NiRe2O8 (P-3m1)

NiRe2O8 was derived from CoRe2O8 (P-3m1) by replacing Co by Ni.

r2SCAN+rVV10: meta-GGA DFT (our DFT code), gave the structure
G0W0@r2SCAN: many-body GW (VASP), at the r2SCAN+rVV10 geometry

Computing times, on virtual CPUs of a shared AMD EPYC server
Method | k-points | One run
r2SCAN+rVV10 (our DFT code) | 6×6×5 | 69 s on 1 CPU
r2SCAN+rVV10 (VASP) | 6×6×5 | not given
r2SCAN (our DFT code) | 6×6×5 | 42 s on 1 CPU
HISS (our DFT code) | 4×4×3 | 58 s on 2 CPUs
HSE06 (our DFT code) | 6×6×5 | 49 s on 8 CPUs
HSE06 (VASP) | 6×6×6 | not given
G0W0@r2SCAN (VASP) | 3×3×3 | not given
evGW0@r2SCAN (VASP) | 3×3×2 | not given
PBEsol+DMFT (w2dynamics) | 8×8×6 | not given
One run is the wall time to compute the 11-atom cell from scratch, at fixed geometry with those k-points, plus any analysis of its bands, orbitals and charges, which differs between methods. HSE06 (VASP) takes its exact exchange from every second k-point along each axis. DMFT's k-points and times are for primitive cells, which can have fewer atoms, and one run covers its bands and all the iterations of its loop.

The G0W0@r2SCAN k-mesh misses a band edge, which was reached by a step of 0.15 eV along the r2SCAN+rVV10 bands. Spin-orbit coupling is left out of the properties listed below, though the crystal holds Re. Bulk NiRe2O8 was computed with parallel spins. At its relaxed geometry under rVV10, the lower of two antiparallel starts ends within 15 meV per magnetic atom, so the true order is left open.

Property | Method and value
Band gap (eV) | r2SCAN+rVV10 gives 2.91, G0W0@r2SCAN gives 4.86
Formation energy (eV/atom) | r2SCAN+rVV10 gives −1.664
Spin moment per atom (μB) | r2SCAN+rVV10 gives 0.18
Volume per atom (Å³) | r2SCAN+rVV10 gives 14.99

In r2SCAN+rVV10 the valence edge is mainly Ni d and O p; the conduction edge is mainly Ni d and Re d. The self-consistent evGW0@r2SCAN in the program VASP gives a band gap of 5.64 eV. Local-orbital LDA in the program SIESTA disagrees on the band gap, giving 1.06 eV. Dynamical mean-field theory (PBEsol+DMFT in w2dynamics; U = 8.9 eV and J = 0.93 eV on Ni d; a static U of 8 eV on O p) describes the paramagnet at 600 K. Such results depend on U and J, and a gap is typically 0.6 eV off. The paramagnet is an insulator, whose states are 57% Ni d just below the gap and 1% just above. It has a gap of about 3.5 eV and unscreened d moments of up to 1.8 μB.

The measured lattice constant a is 5.6718 Å at 295 K (Ni et al., 2026), while r2SCAN+rVV10 gives 5.642 Å. The measured lattice constant c is 6.1407 Å at 295 K (Ni et al., 2026), while r2SCAN+rVV10 gives 5.982 Å. The measured volume per atom is 15.55 Å³ at 295 K (Ni et al., 2026), while r2SCAN+rVV10 gives 14.99 Å³.

At 0 K, rVV10 in our DFT code finds it unstable, with imaginary vibration at the zone centre (down to 36i cm⁻¹).

data_NiRe2O8
_symmetry_space_group_name_H-M 'P-3m1'
_symmetry_Int_Tables_number 164
_cell_length_a 5.642
_cell_length_b 5.642
_cell_length_c 5.982
_cell_angle_alpha 90
_cell_angle_beta 90
_cell_angle_gamma 120
loop_
_atom_site_label
_atom_site_fract_x
_atom_site_fract_y
_atom_site_fract_z
O1 0.6667 0.3333 0.4267
O2 0.1661 0.3322 0.192
Ni1 0 0 0
Re1 0.3333 0.6667 0.2869